Relaxed structures: Mn2AlSi

The outermost plane of Al on both faces of a (100) film of Mn2AlSi was replaced by Zn, Ga or In. The film has 16 atoms in its cell. They relaxed, at the in-plane lattice that an earlier step gave it.

A (100) film of Mn2AlSi, about 8 Å thick (on the ordered crystal's own axes), spin-polarized, relaxed in PBEsol:
16
Lattice="6.8248 0 0 0 3.7284 0 0 0 18.5932" pbc="T T F"
Al 3.412 1.864 6.269
Mn 1.622 0 6.521
Mn 5.203 0 6.521
Si 0 1.864 6.519
Si 3.412 0 8.275
Al 0 0 8.391
Mn 1.755 1.864 8.36
Mn 5.069 1.864 8.36
Mn 1.657 0 10.234
Mn 5.168 0 10.234
Al 3.412 1.864 10.203
Si 0 1.864 10.318
Si 3.412 0 12.074
Mn 1.791 1.864 12.073
Mn 5.034 1.864 12.073
Al 0 0 12.324

A (100) film of Mn2AlSi, about 8 Å thick (on the ordered crystal's own axes), spin-polarized, relaxed in r2SCAN:
16
Lattice="6.8248 0 0 0 3.7284 0 0 0 18.5932" pbc="T T F"
Al 3.412 1.864 6.185
Mn 1.623 0 6.348
Mn 5.201 0 6.348
Si 0 1.864 6.508
Si 3.412 0 8.269
Mn 1.811 1.864 8.323
Mn 5.014 1.864 8.323
Al 0 0 8.35
Al 3.412 1.864 10.243
Mn 1.602 0 10.27
Mn 5.223 0 10.27
Si 0 1.864 10.324
Si 3.412 0 12.085
Mn 1.789 1.864 12.245
Mn 5.036 1.864 12.245
Al 0 0 12.408

A (100) film of Mn2AlSi, about 8 Å thick (on the ordered crystal's own axes), with Zn for the outermost Al, spin-polarized, relaxed in PBEsol:
16
Lattice="6.8248 0 0 0 3.7284 0 0 0 19.0553" pbc="T T F"
Zn 3.412 1.864 6.505
Mn 1.611 0 6.778
Mn 5.214 0 6.778
Si 0 1.864 6.762
Si 3.412 0 8.5
Al 0 0 8.638
Mn 1.75 1.864 8.586
Mn 5.075 1.864 8.586
Al 3.412 1.864 10.417
Mn 1.662 0 10.469
Mn 5.162 0 10.469
Si 0 1.864 10.556
Si 3.412 0 12.294
Mn 1.802 1.864 12.278
Mn 5.023 1.864 12.278
Zn 0 0 12.551

A (100) film of Mn2AlSi, about 8 Å thick (on the ordered crystal's own axes), with Zn for the outermost Al, spin-polarized, relaxed in r2SCAN (doubtful):
16
Lattice="6.8248 0 0 0 3.7284 0 0 0 19.0553" pbc="T T F"
Zn 3.412 1.864 6.444
Mn 1.63 0 6.496
Mn 5.194 0 6.496
Si 0 1.864 6.719
Si 3.412 0 8.508
Al 0 0 8.569
Mn 1.778 1.864 8.557
Mn 5.047 1.864 8.557
Mn 1.635 0 10.498
Mn 5.19 0 10.498
Si 0 1.864 10.547
Al 3.412 1.864 10.486
Si 3.412 0 12.337
Zn 0 0 12.611
Mn 1.782 1.864 12.559
Mn 5.043 1.864 12.559

A (100) film of Mn2AlSi, about 8 Å thick (on the ordered crystal's own axes), with Ga for the outermost Al, spin-polarized, relaxed in PBEsol:
16
Lattice="6.8248 0 0 0 3.7284 0 0 0 19.0553" pbc="T T F"
Ga 3.412 1.864 6.388
Mn 1.692 0 6.722
Mn 5.133 0 6.722
Si 0 1.864 6.758
Al 0 0 8.572
Si 3.412 0 8.575
Mn 1.794 1.864 8.583
Mn 5.031 1.864 8.583
Mn 1.619 0 10.473
Mn 5.206 0 10.473
Si 0 1.864 10.48
Al 3.412 1.864 10.483
Si 3.412 0 12.297
Mn 1.72 1.864 12.333
Mn 5.105 1.864 12.333
Ga 0 0 12.667

A (100) film of Mn2AlSi, about 8 Å thick (on the ordered crystal's own axes), with Ga for the outermost Al, spin-polarized, relaxed in r2SCAN:
16
Lattice="6.8248 0 0 0 3.7284 0 0 0 19.0553" pbc="T T F"
Ga 3.412 1.864 6.31
Mn 1.679 0 6.553
Mn 5.146 0 6.553
Si 0 1.864 6.738
Al 0 0 8.544
Si 3.412 0 8.587
Mn 1.831 1.864 8.553
Mn 4.994 1.864 8.553
Mn 1.582 0 10.503
Mn 5.243 0 10.503
Si 0 1.864 10.469
Al 3.412 1.864 10.511
Si 3.412 0 12.317
Mn 1.734 1.864 12.502
Mn 5.091 1.864 12.502
Ga 0 0 12.745

A (100) film of Mn2AlSi, about 8 Å thick (on the ordered crystal's own axes), with In for the outermost Al, spin-polarized, relaxed in PBEsol:
16
Lattice="6.8248 0 0 0 3.7284 0 0 0 19.0553" pbc="T T F"
In 3.412 1.864 6.044
Mn 1.573 0 6.729
Mn 5.251 0 6.729
Si 0 1.864 6.768
Si 3.412 0 8.495
Al 0 0 8.635
Mn 1.778 1.864 8.575
Mn 5.047 1.864 8.575
Al 3.412 1.864 10.42
Mn 1.635 0 10.481
Mn 5.19 0 10.481
Si 0 1.864 10.561
Si 3.412 0 12.288
Mn 1.839 1.864 12.326
Mn 4.986 1.864 12.326
In 0 0 13.011

A (100) film of Mn2AlSi, about 8 Å thick (on the ordered crystal's own axes), with In for the outermost Al, spin-polarized, relaxed in r2SCAN:
16
Lattice="6.8248 0 0 0 3.7284 0 0 0 19.0553" pbc="T T F"
In 3.412 1.864 5.898
Mn 1.572 0 6.563
Mn 5.253 0 6.563
Si 0 1.864 6.76
Si 3.412 0 8.533
Mn 1.844 1.864 8.538
Mn 4.981 1.864 8.538
Al 0 0 8.587
Mn 1.569 0 10.518
Mn 5.256 0 10.518
Si 0 1.864 10.522
Al 3.412 1.864 10.469
Si 3.412 0 12.295
Mn 1.84 1.864 12.492
Mn 4.985 1.864 12.492
In 0 0 13.157
